Relaxed structures: Ta3TiC4

The amount of W in Ta3TiC4 was varied, by putting it in place of one Ti atom in cells of 64 and 32 atoms. In each cell the atoms and the lattice relaxed.

Ta3TiC4 (Pm-3m), relaxed in PBE (VASP):
{"group": "Pm-3m", "cell": {"a": 4.447}, "sites": [["C", "1b", 0.5, 0.5, 0.5], ["C", "3d", 0, 0, 0.5], ["Ta", "3c", 0, 0.5, 0.5], ["Ti", "1a", 0, 0, 0]]}

W substituting for Ti in Ta3TiC4 (Pm-3m), 12.5% W, relaxed in PBE (VASP):
{"group": "Pm-3m", "cell": {"a": 8.895}, "sites": [["C", "6e", 0, 0, 0.2515], ["C", "6f", 0.2504, 0.5, 0.5], ["C", "8g", 0.2498, 0.2498, 0.2498], ["C", "12h", 0, 0.2507, 0.5], ["Ta", "12i", 0, 0.2506, 0.2506], ["Ta", "12j", 0.2501, 0.2501, 0.5], ["Ti", "1b", 0.5, 0.5, 0.5], ["Ti", "3c", 0, 0.5, 0.5], ["Ti", "3d", 0, 0, 0.5], ["W", "1a", 0, 0, 0]]}

W substituting for Ti in Ta3TiC4 (Pm-3m), 25% W, relaxed in PBE (VASP):
{"group": "Im-3m", "cell": {"a": 8.898}, "sites": [["C", "8c", 0.25, 0.25, 0.25], ["C", "12d", 0, 0.25, 0.5], ["C", "12e", 0, 0, 0.2516], ["Ta", "24h", 0, 0.2501, 0.2501], ["Ti", "6b", 0, 0, 0.5], ["W", "2a", 0, 0, 0]]}

W substituting for Ti in Ta3TiC4 (Pm-3m), 25% W, relaxed in r2SCAN (VASP):
{"group": "Im-3m", "cell": {"a": 8.877}, "sites": [["C", "8c", 0.25, 0.25, 0.25], ["C", "12d", 0, 0.25, 0.5], ["C", "12e", 0, 0, 0.2524], ["Ta", "24h", 0, 0.2495, 0.2495], ["Ti", "6b", 0, 0, 0.5], ["W", "2a", 0, 0, 0]]}
